Computed properties of Y2Pt4PbGa (P312)

This crystal was derived from Y2Pt4InGa (P-3m1) by replacing In by Pb, then rearranging the Ga and Pb atoms into a pattern of space group P312.

We optimised the atoms and lattice with plane-wave r2SCAN in VASP, keeping the symmetry. For comparison we relaxed it with PBEsol (VASP) and the machine-learned potential SevenNet-l3i5.

Computing times, on virtual CPUs of a shared Intel Xeon server
Method | k-points | One run
r2SCAN (VASP) | 5×5×4 | not given
r2SCAN (GPAW) | 5×5×4 | 38 min on 8 CPUs
PBEsol (VASP) | 5×5×4 | not given
SevenNet-l3i5 | n/a | under 1 s on 1 CPU
One run is the wall time to compute the 24-atom cell from scratch, at fixed geometry with those k-points, plus any analysis of its bands, orbitals and charges, which differs between methods.

The density of states is a broadened average over interpolated bands, and can be 20% or more from the value at the Fermi level itself. The k-mesh alone can make changes of about 3% in the density of states, so its trend here is hardly resolved.

data_Y2Pt4PbGa
_symmetry_space_group_name_H-M 'P312'
_symmetry_Int_Tables_number 149
_cell_length_a 7.804
_cell_length_b 7.804
_cell_length_c 9.048
_cell_angle_alpha 90
_cell_angle_beta 90
_cell_angle_gamma 120
loop_
_atom_site_label
_atom_site_fract_x
_atom_site_fract_y
_atom_site_fract_z
Ga1 0 0 0.5
Ga2 0.3333 0.6667 0.5
Pb1 0.6667 0.3333 0.5
Y1 0.0001 0.3345 0.2521
Ga3 0 0 0
Pb2 0.3333 0.6667 0
Pb3 0.6667 0.3333 0
Pt1 0.0152 0.3331 0.5863
Pt2 0.3133 0.3132 0.0937

Method | Formation energy (eV/atom) | Volume per atom (Å³) | Bulk modulus (GPa) | Density of states within 0.4 eV of E_F (states/eV per atom)
r2SCAN | −1.007 | 19.89 | n/a | 0.46
PBEsol | −0.906 | 19.41 | n/a | 0.48
SevenNet-l3i5 | −0.928 | 20.34 | 110 | n/a

It has no band gap in r2SCAN.

At 0 K, SevenNet-l3i5 finds no imaginary vibration at the zone centre.